Monoclinic V2MoP12 from first principles

The starting structure is that of MoMn2P12 (C2/c), with Mn replaced by V.

VASP relaxed the atoms and the lattice in PBE, with PBE PAW potentials (P, V_pv, Mo_pv), a 520 eV cutoff, Gaussian smearing of 0.1 eV and 5×5×3 k-points along the computed cell's own vectors. The spins are collinear and spin–orbit coupling is left out, so no moment has an orbital part. An atom's moment is the part within a sphere round it, so the atoms' moments needn't add up to the cell's. In a test, such moments on V to Ni lay typically 0.2 to 0.4 μB from measured ordered moments. In a test, a search of spin orders like the one below ended with antiparallel spins for three in four known antiferromagnets, and with parallel ones for seven in eight ferromagnets.

Computing times, on virtual CPUs of a shared Intel Xeon server
Method | k-points | Work | Runs | Total CPU time
PBE (VASP) | 5×5×3 | 1 cell of 30 atoms, relaxed | 9 | 28 h
A total includes any relaxation, mostly from another method's geometry, and further runs for band edges, spin states, other properties or references, whose cells and meshes can differ.

The PBE formation energy is against the pure elements, each relaxed by the same method, and has no fitted corrections. In a test on known compounds, such values lay typically 0.05 eV per atom from measured enthalpies, and over 0.18 in one case of ten. It doesn't show whether the crystal is stable against other compounds.

The crystal is monoclinic (C2/c). Its 30-atom cell in POSCAR format:
V2MoP12
1.0
8.1624 -2.9378 0.0438
8.1624 2.9378 0.0438
-4.6739 0 9.723
P V Mo
24 4 2
Direct
0.9542 0.5858 0.9216
0.4142 0.0458 0.5784
0.0458 0.4142 0.0784
0.5858 0.9542 0.4216
0.293 0.5917 0.8371
0.4083 0.707 0.6629
0.3309 0.9651 0.2419
0.0349 0.6691 0.2581
0.6691 0.0349 0.7581
0.9651 0.3309 0.7419
0.9316 0.0046 0.0762
0.9954 0.0684 0.4238
0.0684 0.9954 0.9238
0.0046 0.9316 0.5762
0.4626 0.3182 0.5004
0.6818 0.5374 0.9996
0.5374 0.6818 0.4996
0.3182 0.4626 0.0004
0.6558 0.9977 0.1757
0.0023 0.3442 0.3243
0.3442 0.0023 0.8243
0.9977 0.6558 0.6757
0.5917 0.293 0.3371
0.707 0.4083 0.1629
0.9792 0.3847 0.5437
0.6153 0.0208 0.9563
0.0208 0.6153 0.4563
0.3847 0.9792 0.0437
0.691 0.309 0.75
0.309 0.691 0.25

Spin moments in μB, in the same order of atoms:
PBE: 0.02 −0.02 −0.02 0.02 0.00 0.00 −0.02 0.02 0.02 −0.02 0.01 −0.01 −0.01 0.01 0.01 −0.01 −0.01 0.01 −0.01 0.01 0.01 −0.01 0.00 0.00 0.93 −0.93 −0.93 0.93 0.00 0.00

Net spin moment of the 30-atom cell: PBE gives 0.00 μB
Formation energy: PBE gives −0.289 eV/atom
Volume: PBE gives 15.58 Å³ per atom

In PBE the state given has antiparallel spins that cancel, and no gap or one of under 0.1 eV. Its spins started with sizes of 2.5 μB on V. The crystal was first relaxed from a start with parallel spins, and two other patterns of signs were then tried at that geometry. The lower lay 32 meV per atom of V below the first state, so it was relaxed in its turn and is the one given. The first had no atom with a moment of 0.1 μB or more, with a net moment of 0.01 μB for this cell. An order that wasn't tried may lie lower. The relaxation kept the symmetry of the atoms and their starting spins. Any distortions of under 0.02 Å were then averaged out.